Relaxed structures: Ba2NbIrO6

In Ba2NbIrO6, one Ba atom in 8 was replaced by K, Sr or Bi. All runs used one cell of 40 atoms, in which the atoms and the lattice relaxed.

K substituting for Ba in Ba2NbIrO6 (Fm-3m), 1 in 8, spin-polarized, relaxed in r2SCAN (VASP):
{"group": "P-43m", "cell": {"a": 8.097}, "sites": [["Ba", "1a", 0, 0, 0], ["Ba", "3c", 0, 0.5, 0.5], ["Ba", "3d", 0, 0, 0.5], ["Ir", "4e", 0.2503, 0.2503, 0.7497], ["K", "1b", 0.5, 0.5, 0.5], ["Nb", "4e", 0.253, 0.253, 0.253], ["O", "12i", 0.004, 0.2502, 0.2502], ["O", "12i", 0.2484, 0.2484, 0.4962]]}

K substituting for Ba in Ba2NbIrO6 (Fm-3m), 1 in 8, spin-polarized, relaxed in PBEsol (VASP):
{"group": "P-43m", "cell": {"a": 8.035}, "sites": [["Ba", "1a", 0, 0, 0], ["Ba", "3c", 0, 0.5, 0.5], ["Ba", "3d", 0, 0, 0.5], ["Ir", "4e", 0.2502, 0.2502, 0.7498], ["K", "1b", 0.5, 0.5, 0.5], ["Nb", "4e", 0.2527, 0.2527, 0.2527], ["O", "12i", 0.0031, 0.2501, 0.2501], ["O", "12i", 0.2482, 0.2482, 0.4973]]}

Sr substituting for Ba in Ba2NbIrO6 (Fm-3m), 1 in 8, relaxed in r2SCAN (VASP):
{"group": "P-43m", "cell": {"a": 8.108}, "sites": [["Ba", "1a", 0, 0, 0], ["Ba", "3c", 0, 0.5, 0.5], ["Ba", "3d", 0, 0, 0.5], ["Ir", "4e", 0.2501, 0.2501, 0.7499], ["Nb", "4e", 0.2515, 0.2515, 0.2515], ["O", "12i", 0.0055, 0.2508, 0.2508], ["O", "12i", 0.253, 0.253, 0.4963], ["Sr", "1b", 0.5, 0.5, 0.5]]}

Sr substituting for Ba in Ba2NbIrO6 (Fm-3m), 1 in 8, relaxed in PBEsol (VASP):
{"group": "P-43m", "cell": {"a": 8.044}, "sites": [["Ba", "1a", 0, 0, 0], ["Ba", "3c", 0, 0.5, 0.5], ["Ba", "3d", 0, 0, 0.5], ["Ir", "4e", 0.25, 0.25, 0.75], ["Nb", "4e", 0.2513, 0.2513, 0.2513], ["O", "12i", 0.0043, 0.2506, 0.2506], ["O", "12i", 0.2528, 0.2528, 0.4974], ["Sr", "1b", 0.5, 0.5, 0.5]]}

Bi substituting for Ba in Ba2NbIrO6 (Fm-3m), 1 in 8, spin-polarized, relaxed in r2SCAN (VASP):
{"group": "Cmm2", "cell": {"a": 11.514, "b": 11.59, "c": 8.111}, "sites": [["Ba", "2a", 0, 0, 0.2602], ["Ba", "2a", 0, 0, 0.7395], ["Ba", "2b", 0, 0.5, 0.7361], ["Ba", "4c", 0.25, 0.25, 0.255], ["Ba", "4c", 0.25, 0.25, 0.7444], ["Bi", "2b", 0, 0.5, 0.1831], ["Ir", "4d", 0.2495, 0.5, 0.5005], ["Ir", "4e", 0, 0.248, 0.0006], ["Nb", "4d", 0.2421, 0, 0.0015], ["Nb", "4e", 0, 0.2541, 0.498], ["O", "4d", 0.2441, 0, 0.2455], ["O", "4d", 0.2442, 0.5, 0.7589], ["O", "4e", 0, 0.2481, 0.2544], ["O", "4e", 0, 0.2522, 0.7443], ["O", "8f", 0.116, 0.3852, 0.0193], ["O", "8f", 0.1225, 0.1282, 0.5014], ["O", "8f", 0.124, 0.3711, 0.5003], ["O", "8f", 0.1304, 0.1243, 0.9948]]}

Bi substituting for Ba in Ba2NbIrO6 (Fm-3m), 1 in 8, spin-polarized, relaxed in PBEsol (VASP) (doubtful):
{"group": "Cmm2", "cell": {"a": 11.397, "b": 11.475, "c": 8.078}, "sites": [["Ba", "2a", 0, 0, 0.2591], ["Ba", "2a", 0, 0, 0.7395], ["Ba", "2b", 0, 0.5, 0.7382], ["Ba", "4c", 0.25, 0.25, 0.2551], ["Ba", "4c", 0.25, 0.25, 0.7438], ["Bi", "2b", 0, 0.5, 0.1902], ["Ir", "4d", 0.2497, 0.5, 0.5008], ["Ir", "4e", 0, 0.2483, 0.0003], ["Nb", "4d", 0.243, 0, 0.0013], ["Nb", "4e", 0, 0.254, 0.4984], ["O", "4d", 0.2433, 0.5, 0.7583], ["O", "4d", 0.2436, 0, 0.246], ["O", "4e", 0, 0.2502, 0.2532], ["O", "4e", 0, 0.2518, 0.7447], ["O", "8f", 0.1169, 0.3836, 0.0199], ["O", "8f", 0.1229, 0.1279, 0.5004], ["O", "8f", 0.1247, 0.3723, 0.5008], ["O", "8f", 0.1286, 0.1237, 0.9934]]}
